Crystal record: In4Ga2P3Sb3 (Pmm2)

The starting structure is that of InSb (F-43m), with 1/3 of the In replaced by Ga and 1/2 of the Sb replaced by P in one ordered arrangement.

The geometry is from PBEsol (VASP, 450 eV cutoff) under symmetry constraints. Values from the machine-learned potential MACE-MPA-0 follow a separate relaxation.

Computing times, on virtual CPUs of a shared server
Method | k-points | One run
PBEsol (VASP) | 6×6×1 | 3.2 min on 1 CPU
r2SCAN+D3(BJ) (VASP) | 6×6×1 | 5.7 min on 8 CPUs
MACE-MPA-0 | n/a | under 1 s on 1 CPU
One run is the wall time to compute the 12-atom cell from scratch, at fixed geometry with those k-points, plus any analysis of its bands, orbitals and charges, which differs between methods.

The formation energy's elemental references include orthorhombic P. The hardness isn't simulated, but is estimated as 0.151 times the shear modulus, by Teter's empirical rule. In tests on known covalent crystals, that was typically within 20% of the measured hardness, and at times 50% off. It leaves out the hardening of real samples by alloying, dopants and other defects.

data_In4Ga2P3Sb3
_symmetry_space_group_name_H-M 'Pmm2'
_symmetry_Int_Tables_number 25
_cell_length_a 4.253
_cell_length_b 4.303
_cell_length_c 18.252
_cell_angle_alpha 90
_cell_angle_beta 90
_cell_angle_gamma 90
loop_
_atom_site_label
_atom_site_fract_x
_atom_site_fract_y
_atom_site_fract_z
P1 0 0.5 0.4123
P2 0.5 0 0.2554
P3 0.5 0 0.9301
Ga1 0 0 0.9982
Ga2 0.5 0.5 0.48
In1 0.5 0.5 0.8522
In2 0 0 0.6603
In3 0 0 0.3343
In4 0.5 0.5 0.1782
Sb1 0 0.5 0.755
Sb2 0.5 0 0.5631
Sb3 0 0.5 0.0809

Formation energy (eV/atom): PBEsol gives −0.108, MACE-MPA-0 gives −0.169
Bulk modulus (GPa): PBEsol gives 56, MACE-MPA-0 gives 53
Vickers hardness estimate (GPa): PBEsol gives 4.1, MACE-MPA-0 gives 3.5
Shear modulus (GPa): PBEsol gives 27, MACE-MPA-0 gives 23

At 0 K, PBEsol finds no imaginary vibration at the zone centre.